Relaxed structures: Zr2ZnIn

In Zr2ZnIn, a fraction x of the Zr atoms was replaced by Hf. Every composition used one cell of 8 atoms with 4 of these sites, and the atoms and the lattice relaxed.

Zr2ZnIn (P4/mmm), relaxed in OFR2 (VASP):
{"group": "P4/mmm", "cell": {"a": 3.054, "c": 8.425}, "sites": [["In", "1d", 0.5, 0.5, 0.5], ["Zn", "1c", 0.5, 0.5, 0], ["Zr", "2g", 0, 0, 0.2263]]}

Zr2ZnIn (P4/mmm), relaxed in r2SCAN+rVV10 (our DFT code):
{"group": "P4/mmm", "cell": {"a": 3.075, "c": 8.41}, "sites": [["In", "1d", 0.5, 0.5, 0.5], ["Zn", "1c", 0.5, 0.5, 0], ["Zr", "2g", 0, 0, 0.2269]]}

Zr2ZnIn (P4/mmm), relaxed in HISS (our DFT code):
{"group": "P4/mmm", "cell": {"a": 3.124, "c": 8.244}, "sites": [["In", "1d", 0.5, 0.5, 0.5], ["Zn", "1c", 0.5, 0.5, 0], ["Zr", "2g", 0, 0, 0.2319]]}

Zr2ZnIn (P4/mmm), relaxed in rev-vdW-DF2 (CP2K):
{"group": "P4/mmm", "cell": {"a": 3.08, "c": 8.466}, "sites": [["In", "1d", 0.5, 0.5, 0.5], ["Zn", "1c", 0.5, 0.5, 0], ["Zr", "2g", 0, 0, 0.2266]]}

HfZr3Zn2In2 (I4mm), relaxed in PBEsol (our DFT code):
{"group": "I4mm", "cell": {"a": 4.29, "c": 16.831}, "sites": [["Hf", "2a", 0, 0, 0.1115], ["In", "4b", 0, 0.5, 0.2496], ["Zn", "4b", 0, 0.5, 0.0007], ["Zr", "2a", 0, 0, 0.3877], ["Zr", "2a", 0, 0, 0.6139], ["Zr", "2a", 0, 0, 0.8862]]}

HfZr3Zn2In2 (I4mm), relaxed in r2SCAN+rVV10 (our DFT code):
{"group": "I4mm", "cell": {"a": 4.328, "c": 16.844}, "sites": [["Hf", "2a", 0, 0, 0.1117], ["In", "4b", 0, 0.5, 0.2494], ["Zn", "4b", 0, 0.5, 0.0009], ["Zr", "2a", 0, 0, 0.3875], ["Zr", "2a", 0, 0, 0.6145], ["Zr", "2a", 0, 0, 0.8857]]}

HfZr3Zn2In2 (I4mm), relaxed in HISS (our DFT code):
{"group": "I4mm", "cell": {"a": 4.367, "c": 16.81}, "sites": [["Hf", "2a", 0, 0, 0.1121], ["In", "4b", 0, 0.5, 0.2498], ["Zn", "4b", 0, 0.5, 0.0006], ["Zr", "2a", 0, 0, 0.3865], ["Zr", "2a", 0, 0, 0.6181], ["Zr", "2a", 0, 0, 0.8825]]}

HfZrZnIn (I4/mmm), relaxed in PBEsol (our DFT code):
{"group": "I4/mmm", "cell": {"a": 4.28, "c": 16.817}, "sites": [["Hf", "4e", 0, 0, 0.1388], ["In", "4c", 0, 0.5, 0], ["Zn", "4d", 0, 0.5, 0.25], ["Zr", "4e", 0, 0, 0.3647]]}

HfZrZnIn (I4/mmm), relaxed in OFR2 (VASP):
{"group": "I4/mmm", "cell": {"a": 4.29, "c": 16.815}, "sites": [["Hf", "4e", 0, 0, 0.1389], ["In", "4c", 0, 0.5, 0], ["Zn", "4d", 0, 0.5, 0.25], ["Zr", "4e", 0, 0, 0.365]]}

HfZrZnIn (I4/mmm), relaxed in r2SCAN+rVV10 (our DFT code):
{"group": "I4/mmm", "cell": {"a": 4.313, "c": 16.827}, "sites": [["Hf", "4e", 0, 0, 0.1387], ["In", "4c", 0, 0.5, 0], ["Zn", "4d", 0, 0.5, 0.25], ["Zr", "4e", 0, 0, 0.3651]]}

HfZrZnIn (I4/mmm), relaxed in HSE06 (our DFT code):
{"group": "I4/mmm", "cell": {"a": 4.332, "c": 17.046}, "sites": [["Hf", "4e", 0, 0, 0.1397], ["In", "4c", 0, 0.5, 0], ["Zn", "4d", 0, 0.5, 0.25], ["Zr", "4e", 0, 0, 0.3673]]}

HfZrZnIn (I4/mmm), relaxed in HISS (our DFT code):
{"group": "I4/mmm", "cell": {"a": 4.347, "c": 16.882}, "sites": [["Hf", "4e", 0, 0, 0.1381], ["In", "4c", 0, 0.5, 0], ["Zn", "4d", 0, 0.5, 0.25], ["Zr", "4e", 0, 0, 0.3678]]}

HfZrZnIn (I4/mmm), relaxed in rev-vdW-DF2 (CP2K):
{"group": "I4/mmm", "cell": {"a": 4.331, "c": 16.959}, "sites": [["Hf", "4e", 0, 0, 0.138], ["In", "4c", 0, 0.5, 0], ["Zn", "4d", 0, 0.5, 0.25], ["Zr", "4e", 0, 0, 0.3645]]}

Hf3ZrZn2In2 (I4mm), relaxed in PBEsol (our DFT code):
{"group": "I4mm", "cell": {"a": 4.272, "c": 16.779}, "sites": [["Hf", "2a", 0, 0, 0.1121], ["Hf", "2a", 0, 0, 0.3881], ["Hf", "2a", 0, 0, 0.6132], ["In", "4b", 0, 0.5, 0.2495], ["Zn", "4b", 0, 0.5, 0.0007], ["Zr", "2a", 0, 0, 0.8861]]}

Hf3ZrZn2In2 (I4mm), relaxed in r2SCAN+rVV10 (our DFT code):
{"group": "I4mm", "cell": {"a": 4.303, "c": 16.76}, "sites": [["Hf", "2a", 0, 0, 0.1124], ["Hf", "2a", 0, 0, 0.3879], ["Hf", "2a", 0, 0, 0.6136], ["In", "4b", 0, 0.5, 0.2493], ["Zn", "4b", 0, 0.5, 0.0009], ["Zr", "2a", 0, 0, 0.8856]]}

Hf3ZrZn2In2 (I4mm), relaxed in HISS (our DFT code):
{"group": "I4mm", "cell": {"a": 4.351, "c": 16.755}, "sites": [["Hf", "2a", 0, 0, 0.1135], ["Hf", "2a", 0, 0, 0.3872], ["Hf", "2a", 0, 0, 0.6162], ["In", "4b", 0, 0.5, 0.2494], ["Zn", "4b", 0, 0.5, 0.0008], ["Zr", "2a", 0, 0, 0.8828]]}

Hf2ZnIn (P4/mmm), relaxed in r2SCAN+rVV10 (our DFT code):
{"group": "P4/mmm", "cell": {"a": 3.037, "c": 8.34}, "sites": [["Hf", "2g", 0, 0, 0.2262], ["In", "1d", 0.5, 0.5, 0.5], ["Zn", "1c", 0.5, 0.5, 0]]}

Hf2ZnIn (P4/mmm), relaxed in HSE06 (our DFT code):
{"group": "P4/mmm", "cell": {"a": 3.081, "c": 8.352}, "sites": [["Hf", "2g", 0, 0, 0.2292], ["In", "1d", 0.5, 0.5, 0.5], ["Zn", "1c", 0.5, 0.5, 0]]}

Hf2ZnIn (P4/mmm), relaxed in HISS (our DFT code):
{"group": "P4/mmm", "cell": {"a": 3.077, "c": 8.326}, "sites": [["Hf", "2g", 0, 0, 0.2297], ["In", "1d", 0.5, 0.5, 0.5], ["Zn", "1c", 0.5, 0.5, 0]]}

Hf2ZnIn (P4/mmm), relaxed in rev-vdW-DF2 (CP2K):
{"group": "P4/mmm", "cell": {"a": 3.054, "c": 8.458}, "sites": [["Hf", "2g", 0, 0, 0.2264], ["In", "1d", 0.5, 0.5, 0.5], ["Zn", "1c", 0.5, 0.5, 0]]}
